Crystal record: ZnInGaTe4 (C2)

This crystal was derived from CdIn2Te4 (I-4) by replacing Cd by Zn, then replacing 50% of the In by Ga in an ordered pattern.

Method
VASP relaxed the cell in r2SCAN, with PBE PAW potentials (Zn, Ga_d, In_d, Te), a 450 eV cutoff, Gaussian smearing of 0.02 eV. That geometry also served for the hybrid HSE06@PBE (GPAW). A copy was also relaxed with PBEsol (VASP).

Computing times, on virtual CPUs of a shared Intel Xeon server
Method | k-points | One run
r2SCAN (VASP) | 5×5×6 | not given
r2SCAN (GPAW) | 5×5×6 | 5.2 min on 6 CPUs
PBEsol (VASP) | 5×5×6 | not given
LAK (VASP) | 5×5×6 | not given
HSE06@PBE (GPAW) | 3×3×4 | 3.1 min on 2 CPUs
One run is the wall time to compute the 7-atom cell from scratch, at fixed geometry with those k-points, plus any analysis of its bands, orbitals and charges, which differs between methods.

To within 0.02 Å, the relaxed crystal has the higher symmetry I-4. In a test of crystals so near a higher symmetry, about one in twenty had stopped over 1 meV per atom short of its minimum. Spin-orbit coupling is left out of the properties listed below, though the crystal holds Te.

Properties
Property | Method and value
Band gap (eV) | r2SCAN gives 1.40, HSE06@PBE gives 1.64, PBEsol gives 0.94
Formation energy (eV/atom) | r2SCAN gives −0.483, PBEsol gives −0.322
Volume per atom (Å³) | r2SCAN gives 32.40, PBEsol gives 31.06
Bulk modulus (GPa) | PBEsol gives 33

In r2SCAN the gap is direct; the valence edge is mainly Te p; the conduction edge is mainly Te s, Ga s and Te p.

Stability
At 0 K, PBEsol finds no imaginary vibration at the zone centre.

Structure
The crystal is monoclinic (C2). Its primitive cell in JSON:
{"lattice_angstrom": [[2.6181, -7.0473, 0.0], [-7.5179, 0.0158, 0.0], [2.4489, 3.5144, -4.2846]], "species": ["Zn", "Ga", "In", "Te", "Te", "Te", "Te"], "fractional": [[0.0003, 0.9997, 0.0], [0.4998, 0.5002, 0.0], [0.75, 0.25, 0.5], [0.9001, 0.6469, 0.0515], [0.151, 0.4043, 0.5038], [0.5957, 0.849, 0.4962], [0.3531, 0.0999, 0.9485]]}